Relaxed structures: GeSi2N4

One point defect at a time was put into GeSi2N4: Ge vacancy (site 1 of 2); Ge vacancy (site 2 of 2). The perfect cell has 42 atoms. Its lattice was held, and the atoms relaxed.

A neutral Ge vacancy (site 1 of 2) in GeSi2N4 (Pm), 42-atom cell, spin-polarized, relaxed in PBEsol:
41
Lattice="-3.8823 0 -6.6953 3.911 0 -6.7119 0 -8.8999 0" pbc="T T T"
N -1.067 -7.417 -11.199
N -1.05 -4.445 -11.177
N -1.05 -1.488 -11.177
Si -0.223 -8.892 -10.687
Si -0.223 -5.942 -10.687
Si -0.206 -2.967 -10.693
N -0.003 -5.924 -8.954
N 0.015 -2.967 -8.96
N -0.003 -0.009 -8.954
N 2.408 -7.417 -8.686
N 2.418 -4.444 -8.718
N 2.418 -1.489 -8.718
Si 1.6 -5.929 -8.283
Si 1.607 -2.967 -8.262
Si 1.6 -0.004 -8.283
Si -1.349 -8.882 -7.853
Si -1.349 -5.951 -7.853
Si -1.338 -2.967 -7.876
N -1.199 -7.417 -6.983
N -1.336 -4.45 -6.976
N -1.336 -1.484 -6.976
N 1.487 -5.919 -6.529
N 1.464 -2.967 -6.506
N 1.487 -0.015 -6.529
Si 1.45 -7.417 -5.618
Si 1.454 -4.454 -5.56
Si 1.454 -1.479 -5.56
Ge -1.661 -4.529 -5.166
Ge -1.661 -1.404 -5.166
N -2.539 -2.967 -4.7
N -2.576 -8.874 -4.637
N -2.576 -5.959 -4.637
N 0.112 -7.417 -4.512
N 0.069 -4.501 -4.501
N 0.069 -1.432 -4.501
Ge 0.188 -7.417 -2.677
Ge 0.231 -4.455 -2.673
Ge 0.231 -1.478 -2.673
N 1.07 -8.888 -2.083
N 1.07 -5.945 -2.083
N 1.1 -2.967 -2.128

A neutral Ge vacancy (site 2 of 2) in GeSi2N4 (Pm), 42-atom cell, spin-polarized, relaxed in PBEsol:
41
Lattice="-3.8823 0 -6.6953 3.911 0 -6.7119 0 -8.8999 0" pbc="T T T"
N -0.991 -7.417 -11.199
N -1.03 -4.448 -11.18
N -1.03 -1.485 -11.18
Si -0.228 -5.934 -10.67
Si -0.233 -2.967 -10.668
Si -0.228 0.001 -10.67
N 0.004 -5.916 -8.951
N 0.008 -2.967 -8.951
N 0.004 -0.017 -8.951
N 2.266 -7.417 -8.833
N 2.405 -4.444 -8.73
N 2.405 -1.49 -8.73
Si 1.621 -8.895 -8.27
Si 1.621 -5.939 -8.27
Si 1.612 -2.967 -8.264
Si -1.362 -8.867 -7.883
Si -1.362 -5.966 -7.883
Si -1.387 -2.967 -7.927
N -1.366 -4.449 -6.991
N -1.366 -1.484 -6.991
N -1.281 -7.417 -6.913
N 1.53 -5.928 -6.513
N 1.467 -2.967 -6.5
N 1.53 -0.005 -6.513
Si 1.516 -7.417 -5.573
Si 1.473 -4.459 -5.56
Si 1.473 -1.475 -5.56
Ge -1.649 -4.456 -5.174
Ge -1.649 -1.478 -5.174
Ge -1.598 -7.417 -5.067
N -2.566 -5.929 -4.683
N -2.564 -2.967 -4.682
N -2.566 -0.004 -4.683
N 0.144 -7.417 -4.492
N 0.071 -4.531 -4.521
N 0.071 -1.403 -4.521
Ge 0.227 -4.53 -2.674
Ge 0.227 -1.403 -2.674
N 1.064 -2.967 -2.183
N 1.036 -8.862 -2.006
N 1.036 -5.971 -2.006
